Relaxed structures: CdZn3S3Se

One point defect at a time was put into CdZn3S3Se: S vacancy (next to 1 Cd and 3 Zn); Zn-on-Cd antisite; Li interstitial. The perfect cell has 32 atoms. Its lattice was held, and the atoms relaxed.

CdZn3S3Se (Amm2), relaxed in r2SCAN+D3(BJ):
{"group": "Amm2", "cell": {"a": 3.899, "b": 7.885, "c": 11.13}, "sites": [["Cd", "2b", 0.5, 0, 0.5108], ["S", "2a", 0, 0, 0.8732], ["S", "4e", 0.5, 0.2349, 0.1307], ["Se", "2a", 0, 0, 0.3623], ["Zn", "2b", 0.5, 0, 0.9982], ["Zn", "4d", 0, 0.2424, 0.747]]}

A neutral S vacancy (next to 1 Cd and 3 Zn) in CdZn3S3Se (Amm2), 32-atom cell, relaxed in r2SCAN:
31
Lattice="0 -7.9344 0 7.8362 3.9672 5.5905 -7.8362 3.9672 5.5905" pbc="T T T"
S -0.004 0.126 1.411
Se 0.067 -3.804 1.68
Zn 0.111 -1.709 2.937
Zn 3.807 -1.709 2.937
Zn 0.003 2.022 2.888
Zn 3.915 2.022 2.888
S -1.961 -2.037 4.138
S -2.003 2.121 4.131
S 1.959 1.972 4.198
Cd 1.959 -0.7 4.832
Cd -5.877 0.003 5.494
Zn -5.877 -3.922 5.61
Zn -1.967 -3.933 5.573
Zn 5.885 -3.933 5.573
Cd -2.021 0.051 5.586
Cd 5.939 0.051 5.586
Zn 1.959 3.418 5.95
Se 0.186 -0.051 6.911
Se 3.732 -0.051 6.911
S -0.024 3.935 7.031
S 3.942 3.935 7.031
S -3.914 4.093 7.001
Se -3.985 0.163 7.27
Zn 0.026 -1.964 8.378
Zn 3.892 -1.964 8.378
Zn -0.019 1.919 8.369
Zn 3.938 1.919 8.369
S -1.957 1.93 9.729
S 1.959 1.886 9.698
S -1.915 6.088 9.721
S 1.959 6.088 9.738

A neutral S vacancy (next to 1 Cd and 3 Zn) in CdZn3S3Se (Amm2), 32-atom cell, relaxed in PBEsol:
31
Lattice="0 -7.869 0 7.79 3.9345 5.5541 -7.79 3.9345 5.5541" pbc="T T T"
S -0.004 0.124 1.399
Se 0.067 -3.772 1.67
Zn 0.117 -1.688 2.926
Zn 3.778 -1.688 2.926
Zn 0.002 1.998 2.87
Zn 3.893 1.998 2.87
S -1.948 -2.019 4.11
S -1.992 2.1 4.104
S 1.947 1.945 4.172
Cd 1.947 -0.687 4.794
Zn -1.956 -3.901 5.537
Zn 5.851 -3.901 5.537
Cd -5.842 0.004 5.46
Zn -5.842 -3.89 5.575
Cd -2.007 0.049 5.555
Cd 5.902 0.049 5.555
Zn 1.947 3.396 5.911
Se 0.2 -0.051 6.855
Se 3.695 -0.051 6.855
S -0.029 3.906 6.985
S 3.924 3.906 6.985
S -3.891 4.059 6.953
Se -3.962 0.162 7.224
Zn 0.025 -1.952 8.324
Zn 3.87 -1.952 8.324
Zn -0.018 1.91 8.313
Zn 3.913 1.91 8.313
S 1.947 1.873 9.634
S -1.947 1.916 9.664
S -1.903 6.034 9.658
S 1.947 6.037 9.673

A neutral S vacancy (next to 1 Cd and 3 Zn) in CdZn3S3Se (Amm2), 32-atom cell, relaxed in r2SCAN+D3(BJ):
31
Lattice="0 -7.8855 0 7.7989 3.9427 5.5649 -7.7989 3.9427 5.5649" pbc="T T T"
S -0.002 0.121 1.406
Se 0.072 -3.78 1.679
Zn 0.134 -1.699 2.938
Zn 3.765 -1.699 2.938
Zn 0.004 2.004 2.876
Zn 3.895 2.004 2.876
S -1.949 -2.025 4.114
S -1.995 2.11 4.11
S 1.95 1.953 4.183
Cd 1.95 -0.704 4.824
Zn -1.961 -3.907 5.549
Zn 5.861 -3.907 5.549
Cd -5.849 -0.001 5.466
Zn -5.849 -3.899 5.586
Cd -2.022 0.049 5.56
Cd 5.921 0.049 5.56
Zn 1.95 3.413 5.914
Se 0.185 -0.05 6.872
Se 3.715 -0.05 6.872
S -0.026 3.918 6.995
S 3.926 3.918 6.995
S -3.897 4.064 6.971
Se -3.971 0.162 7.243
Zn 0.026 -1.952 8.339
Zn 3.874 -1.952 8.339
Zn -0.022 1.912 8.325
Zn 3.921 1.912 8.325
S 1.95 1.872 9.647
S -1.951 1.918 9.679
S -1.904 6.052 9.675
S 1.95 6.052 9.691

A neutral Zn-on-Cd antisite in CdZn3S3Se (Amm2), 32-atom cell, relaxed in r2SCAN:
{"group": "Imm2", "cell": {"a": 7.934, "b": 15.672, "c": 11.181}, "sites": [["Cd", "2b", 0, 0.5, 0.49], ["Cd", "4d", 0, 0.2526, 0.4913], ["S", "4c", 0.2355, 0, 0.8684], ["S", "4c", 0.2489, 0, 0.3785], ["S", "4d", 0, 0.1247, 0.1272], ["S", "4d", 0, 0.3746, 0.125], ["S", "8e", 0.2357, 0.248, 0.8682], ["Se", "4d", 0, 0.1193, 0.627], ["Se", "4d", 0, 0.3765, 0.6431], ["Zn", "2a", 0, 0, 0.0011], ["Zn", "2a", 0, 0, 0.4913], ["Zn", "2b", 0, 0.5, 0.0012], ["Zn", "4d", 0, 0.2491, 0.0003], ["Zn", "8e", 0.2394, 0.124, 0.2568], ["Zn", "8e", 0.246, 0.3759, 0.2487]]}

A neutral Zn-on-Cd antisite in CdZn3S3Se (Amm2), 32-atom cell, relaxed in PBEsol:
{"group": "Imm2", "cell": {"a": 7.869, "b": 15.58, "c": 11.108}, "sites": [["Cd", "2a", 0, 0, 0.49], ["Cd", "4d", 0, 0.2475, 0.4915], ["S", "4c", 0.2357, 0.5, 0.8683], ["S", "4c", 0.2492, 0.5, 0.3783], ["S", "4d", 0, 0.1254, 0.1247], ["S", "4d", 0, 0.3753, 0.1268], ["S", "8e", 0.2359, 0.2519, 0.8682], ["Se", "4d", 0, 0.1235, 0.6429], ["Se", "4d", 0, 0.3807, 0.6271], ["Zn", "2a", 0, 0, 0.0012], ["Zn", "2b", 0, 0.5, 0.0012], ["Zn", "2b", 0, 0.5, 0.4911], ["Zn", "4d", 0, 0.2508, 0.0005], ["Zn", "8e", 0.2387, 0.376, 0.2569], ["Zn", "8e", 0.2452, 0.1241, 0.249]]}

A neutral Zn-on-Cd antisite in CdZn3S3Se (Amm2), 32-atom cell, relaxed in r2SCAN+D3(BJ):
{"group": "Imm2", "cell": {"a": 7.885, "b": 15.598, "c": 11.13}, "sites": [["Cd", "2b", 0, 0.5, 0.4897], ["Cd", "4d", 0, 0.2528, 0.4913], ["S", "4c", 0.2351, 0, 0.8682], ["S", "4c", 0.2491, 0, 0.3786], ["S", "4d", 0, 0.1247, 0.1271], ["S", "4d", 0, 0.3746, 0.1248], ["S", "8e", 0.2354, 0.248, 0.8681], ["Se", "4d", 0, 0.1194, 0.6268], ["Se", "4d", 0, 0.3766, 0.6433], ["Zn", "2a", 0, 0, 0.0013], ["Zn", "2a", 0, 0, 0.4913], ["Zn", "2b", 0, 0.5, 0.0012], ["Zn", "4d", 0, 0.2491, 0.0006], ["Zn", "8e", 0.239, 0.124, 0.257], ["Zn", "8e", 0.2458, 0.3759, 0.2486]]}

A neutral Li interstitial in CdZn3S3Se (Amm2), 32-atom cell, relaxed in r2SCAN:
33
Lattice="0 -7.9344 0 7.8362 3.9672 5.5905 -7.8362 3.9672 5.5905" pbc="T T T"
S 0 0.026 1.392
Se 0 -3.967 1.533
Zn 0 -1.893 2.736
Zn -3.919 -1.897 2.837
Zn 3.919 -1.897 2.837
Zn -3.936 1.914 2.822
Zn 0 1.92 2.818
Zn 3.936 1.914 2.822
S -1.965 2.113 4.097
S 1.965 2.113 4.097
S -1.927 -2.086 4.165
S 1.927 -2.086 4.165
Cd -5.89 -0.009 5.45
Cd 5.89 -0.009 5.45
Cd -2.061 0.08 5.482
Cd 2.061 0.08 5.482
Li 0 -2.042 5.597
Zn -2.04 3.897 5.616
Zn 2.04 3.897 5.616
Zn -5.882 3.971 5.607
Zn 5.882 3.971 5.607
S -3.944 3.967 7.016
S 0 3.957 6.999
S 3.944 3.967 7.016
Se 0 -0.027 7.096
Se -3.967 0.014 7.163
Se 3.967 0.014 7.163
Zn 0 2.029 8.454
Zn 0 5.879 8.504
S -1.964 1.856 9.708
S 1.964 1.856 9.708
S -1.968 6.074 9.727
S 1.968 6.074 9.727

A neutral Li interstitial in CdZn3S3Se (Amm2), 32-atom cell, relaxed in PBEsol:
33
Lattice="0 -7.869 0 7.79 3.9345 5.5541 -7.79 3.9345 5.5541" pbc="T T T"
S 0 0.023 1.378
Se 0 -3.938 1.527
Zn 0 -1.873 2.725
Zn -3.901 -1.873 2.815
Zn 3.901 -1.873 2.815
Zn -3.914 1.888 2.806
Zn 0 1.892 2.804
Zn 3.914 1.888 2.806
S -1.922 -2.068 4.129
S 1.922 -2.068 4.129
S -1.954 2.091 4.07
S 1.954 2.091 4.07
Cd -5.855 -0.006 5.419
Cd 5.855 -0.006 5.419
Cd -2.042 0.074 5.452
Cd 2.042 0.074 5.452
Li 0 -2.012 5.558
Zn -5.847 3.936 5.571
Zn -2.02 3.87 5.576
Zn 2.02 3.87 5.576
Zn 5.847 3.936 5.571
S 0 3.92 6.948
S -3.918 3.935 6.961
S 3.918 3.935 6.961
Se -3.944 0.012 7.117
Se 0 -0.015 7.061
Se 3.944 0.012 7.117
Zn 0 2.029 8.411
Zn 0 5.822 8.44
S -1.954 1.843 9.648
S 1.954 1.843 9.648
S -1.955 6.021 9.661
S 1.955 6.021 9.661

A neutral Li interstitial in CdZn3S3Se (Amm2), 32-atom cell, relaxed in r2SCAN+D3(BJ):
33
Lattice="0 -7.8855 0 7.7989 3.9427 5.5649 -7.7989 3.9427 5.5649" pbc="T T T"
S 0 0.025 1.384
Se 0 -3.942 1.526
Zn 0 -1.879 2.725
Zn -3.898 -1.882 2.827
Zn 3.898 -1.882 2.827
Zn -3.917 1.899 2.809
Zn 0 1.905 2.806
Zn 3.917 1.899 2.809
S -1.918 -2.076 4.145
S 1.918 -2.076 4.145
S -1.954 2.103 4.076
S 1.954 2.103 4.076
Cd -5.862 -0.009 5.422
Cd 5.862 -0.009 5.422
Cd -2.054 0.081 5.457
Cd 2.054 0.081 5.457
Li 0 -2.027 5.572
Zn -5.854 3.946 5.583
Zn -2.029 3.874 5.593
Zn 2.029 3.874 5.593
Zn 5.854 3.946 5.583
S -3.925 3.942 6.982
S 0 3.929 6.966
S 3.925 3.942 6.982
Se -3.951 0.015 7.132
Se 0 -0.026 7.064
Se 3.951 0.015 7.132
Zn 0 2.019 8.416
Zn 0 5.838 8.463
S -1.956 1.841 9.662
S 1.956 1.841 9.662
S -1.959 6.039 9.681
S 1.959 6.039 9.681
